Relaxed structures: NbW5Mo2

In NbW5Mo2, one Nb atom in 4 was replaced by Sc or Ti. All runs used one cell of 32 atoms, in which the atoms and the lattice relaxed.

NbW5Mo2 (I4/mmm), relaxed in r2SCAN+rVV10:
{"group": "I4/mmm", "cell": {"a": 6.339, "c": 6.343}, "sites": [["Mo", "4c", 0, 0.5, 0], ["Nb", "2a", 0, 0, 0], ["W", "2b", 0, 0, 0.5], ["W", "8f", 0.25, 0.25, 0.25]]}

NbW5Mo2 (I4/mmm), relaxed in HSE06:
{"group": "I4/mmm", "cell": {"a": 6.338, "c": 6.339}, "sites": [["Mo", "4c", 0, 0.5, 0], ["Nb", "2a", 0, 0, 0], ["W", "2b", 0, 0, 0.5], ["W", "8f", 0.25, 0.25, 0.25]]}

Sc substituting for Nb in NbW5Mo2 (I4/mmm), 1 in 4, relaxed in r2SCAN:
{"group": "I4/mmm", "cell": {"a": 8.991, "c": 12.716}, "sites": [["Mo", "8f", 0.25, 0.25, 0.25], ["Mo", "8h", 0.2493, 0.2493, 0], ["Nb", "2b", 0, 0, 0.5], ["Nb", "4d", 0, 0.5, 0.25], ["Sc", "2a", 0, 0, 0], ["W", "4c", 0, 0.5, 0], ["W", "4e", 0, 0, 0.2492], ["W", "16n", 0, 0.2493, 0.3754], ["W", "16n", 0, 0.2523, 0.1262]]}

Sc substituting for Nb in NbW5Mo2 (I4/mmm), 1 in 4, relaxed in PBEsol:
{"group": "I4/mmm", "cell": {"a": 8.938, "c": 12.642}, "sites": [["Mo", "8f", 0.25, 0.25, 0.25], ["Mo", "8h", 0.2494, 0.2494, 0], ["Nb", "2b", 0, 0, 0.5], ["Nb", "4d", 0, 0.5, 0.25], ["Sc", "2a", 0, 0, 0], ["W", "4c", 0, 0.5, 0], ["W", "4e", 0, 0, 0.2493], ["W", "16n", 0, 0.2494, 0.3754], ["W", "16n", 0, 0.252, 0.1261]]}

Sc substituting for Nb in NbW5Mo2 (I4/mmm), 1 in 4, relaxed in r2SCAN+rVV10:
{"group": "I4/mmm", "cell": {"a": 8.969, "c": 12.686}, "sites": [["Mo", "8f", 0.25, 0.25, 0.25], ["Mo", "8h", 0.2493, 0.2493, 0], ["Nb", "2b", 0, 0, 0.5], ["Nb", "4d", 0, 0.5, 0.25], ["Sc", "2a", 0, 0, 0], ["W", "4c", 0, 0.5, 0], ["W", "4e", 0, 0, 0.2492], ["W", "16n", 0, 0.2493, 0.3754], ["W", "16n", 0, 0.2522, 0.1262]]}

Sc substituting for Nb in NbW5Mo2 (I4/mmm), 1 in 4, relaxed in HSE06:
{"group": "I4/mmm", "cell": {"a": 8.967, "c": 12.685}, "sites": [["Mo", "8f", 0.25, 0.25, 0.25], ["Mo", "8h", 0.2492, 0.2492, 0], ["Nb", "2b", 0, 0, 0.5], ["Nb", "4d", 0, 0.5, 0.25], ["Sc", "2a", 0, 0, 0], ["W", "4c", 0, 0.5, 0], ["W", "4e", 0, 0, 0.249], ["W", "16n", 0, 0.2493, 0.3754], ["W", "16n", 0, 0.2526, 0.1264]]}

Ti substituting for Nb in NbW5Mo2 (I4/mmm), 1 in 4, relaxed in r2SCAN:
{"group": "I4/mmm", "cell": {"a": 8.974, "c": 12.694}, "sites": [["Mo", "8f", 0.25, 0.25, 0.25], ["Mo", "8h", 0.2489, 0.2489, 0], ["Nb", "2b", 0, 0, 0.5], ["Nb", "4d", 0, 0.5, 0.25], ["Ti", "2a", 0, 0, 0], ["W", "4c", 0, 0.5, 0], ["W", "4e", 0, 0, 0.2489], ["W", "16n", 0, 0.2495, 0.1247], ["W", "16n", 0, 0.2499, 0.3751]]}

Ti substituting for Nb in NbW5Mo2 (I4/mmm), 1 in 4, relaxed in PBEsol:
{"group": "I4/mmm", "cell": {"a": 8.923, "c": 12.621}, "sites": [["Mo", "8f", 0.25, 0.25, 0.25], ["Mo", "8h", 0.249, 0.249, 0], ["Nb", "2b", 0, 0, 0.5], ["Nb", "4d", 0, 0.5, 0.25], ["Ti", "2a", 0, 0, 0], ["W", "4c", 0, 0.5, 0], ["W", "4e", 0, 0, 0.249], ["W", "16n", 0, 0.2494, 0.1247], ["W", "16n", 0, 0.2499, 0.3751]]}

Ti substituting for Nb in NbW5Mo2 (I4/mmm), 1 in 4, relaxed in r2SCAN+rVV10:
{"group": "I4/mmm", "cell": {"a": 8.952, "c": 12.663}, "sites": [["Mo", "8f", 0.25, 0.25, 0.25], ["Mo", "8h", 0.2489, 0.2489, 0], ["Nb", "2b", 0, 0, 0.5], ["Nb", "4d", 0, 0.5, 0.25], ["Ti", "2a", 0, 0, 0], ["W", "4c", 0, 0.5, 0], ["W", "4e", 0, 0, 0.2489], ["W", "16n", 0, 0.2495, 0.1247], ["W", "16n", 0, 0.2499, 0.3751]]}

Ti substituting for Nb in NbW5Mo2 (I4/mmm), 1 in 4, relaxed in HSE06:
{"group": "I4/mmm", "cell": {"a": 8.95, "c": 12.66}, "sites": [["Mo", "8f", 0.25, 0.25, 0.25], ["Mo", "8h", 0.249, 0.249, 0], ["Nb", "2b", 0, 0, 0.5], ["Nb", "4d", 0, 0.5, 0.25], ["Ti", "2a", 0, 0, 0], ["W", "4c", 0, 0.5, 0], ["W", "4e", 0, 0, 0.2489], ["W", "16n", 0, 0.2495, 0.1247], ["W", "16n", 0, 0.2499, 0.375]]}
